Relaxed structures: Li4MoO5

In Li4MoO5, one O atom in 20 (site 1 of 5) was replaced by As or Se. All runs used one cell of 40 atoms, in which the atoms and the lattice relaxed.

Li4MoO5 (P-1), relaxed in HSE06:
{"group": "P-1", "cell": {"a": 5.042, "b": 5.136, "c": 7.638, "alpha": 107.56, "beta": 102.25, "gamma": 101.97}, "sites": [["Li", "1a", 0, 0, 0], ["Li", "1f", 0.5, 0, 0.5], ["Li", "2i", 0.0829, 0.1869, 0.7073], ["Li", "2i", 0.1863, 0.3811, 0.3871], ["Li", "2i", 0.2808, 0.6103, 0.1002], ["Mo", "2i", 0.3989, 0.7667, 0.7832], ["O", "2i", 0.0781, 0.6061, 0.8446], ["O", "2i", 0.1729, 0.8148, 0.5793], ["O", "2i", 0.2765, 0.014, 0.2476], ["O", "2i", 0.3701, 0.175, 0.9596], ["O", "2i", 0.4507, 0.4311, 0.6638]]}

Se substituting for O (site 1 of 5) in Li4MoO5 (P-1), 1 in 20, relaxed in PBEsol:
40
Lattice="4.2472 5.2334 0.0076 2.7525 -2.3221 -7.0482 -6.2136 5.0934 0.1689" pbc="T T T"
Li 2.68 -2.141 -6.999
Li 1.779 2.956 -6.934
O 0.004 1.83 -6.658
O 5.144 1.816 -6.745
Li 3.462 0.648 -6.286
O 1.638 -0.786 -5.917
Li 2.819 5.89 -5.944
O 0.608 4.336 -5.757
Mo 4.328 3.392 -5.504
Mo -0.955 3.393 -5.361
O 2.8 2.247 -5.242
O -2.409 2.154 -5.127
Li 0.161 6.173 -4.964
Li 1.115 1.065 -4.945
O 3.531 4.771 -4.598
O -1.799 4.747 -4.535
Li 1.701 3.701 -4.253
Li -3.54 3.623 -4.187
O -0.964 7.615 -3.997
O -0.067 2.538 -3.946
Li 3.465 1.546 -3.477
Li -1.803 1.519 -3.323
O 1.892 0.317 -2.974
Li 4.316 4.754 -2.854
O 0.831 5.397 -2.936
Li -0.865 4.223 -2.645
O -2.587 3.175 -2.294
O 2.43 3.193 -2.348
Li -0.284 6.786 -2.301
Li 0.779 1.907 -2.075
O 3.153 5.832 -1.691
O -1.943 5.734 -1.648
Mo 1.686 4.593 -1.495
Mo -3.378 4.562 -1.433
O 0.123 3.623 -1.032
Se -1.102 8.497 -0.895
Li -1.762 2.217 -0.621
Li -3.051 7.373 -0.389
O 0.898 6.129 -0.212
O -4.392 6.099 -0.114

Se substituting for O (site 1 of 5) in Li4MoO5 (P-1), 1 in 20, relaxed in r2SCAN+D3(BJ)-ATM:
40
Lattice="4.227 5.2221 0.0149 2.7656 -2.3481 -7.0475 -6.1989 5.0945 0.2048" pbc="T T T"
Li 2.691 -2.177 -6.996
Li 1.788 2.921 -6.908
O 5.146 1.775 -6.741
O 0.03 1.792 -6.641
Li 3.451 0.614 -6.271
O 1.659 -0.808 -5.915
Li 2.801 5.871 -5.906
O 0.62 4.309 -5.729
Mo 4.32 3.377 -5.487
Mo -0.946 3.383 -5.329
O 2.801 2.222 -5.229
O -2.394 2.139 -5.094
Li 1.124 1.05 -4.925
Li 0.153 6.145 -4.906
O 3.531 4.749 -4.578
O -1.778 4.731 -4.493
Li -3.521 3.604 -4.156
Li 1.7 3.665 -4.233
O -0.952 7.591 -3.957
O -0.056 2.517 -3.924
Li 3.454 1.537 -3.465
Li -1.794 1.51 -3.303
O 1.898 0.303 -2.985
O 0.823 5.38 -2.914
Li 4.303 4.76 -2.84
Li -0.856 4.222 -2.622
O -2.569 3.164 -2.277
O 2.409 3.169 -2.349
Li -0.276 6.77 -2.257
Li 0.777 1.883 -2.058
O 3.141 5.817 -1.682
O -1.936 5.727 -1.618
Mo 1.683 4.563 -1.481
Mo -3.356 4.539 -1.411
O 0.115 3.605 -1.02
Se -1.102 8.489 -0.87
Li -1.73 2.209 -0.62
Li -3.032 7.354 -0.366
O 0.887 6.121 -0.193
O -4.392 6.113 -0.073
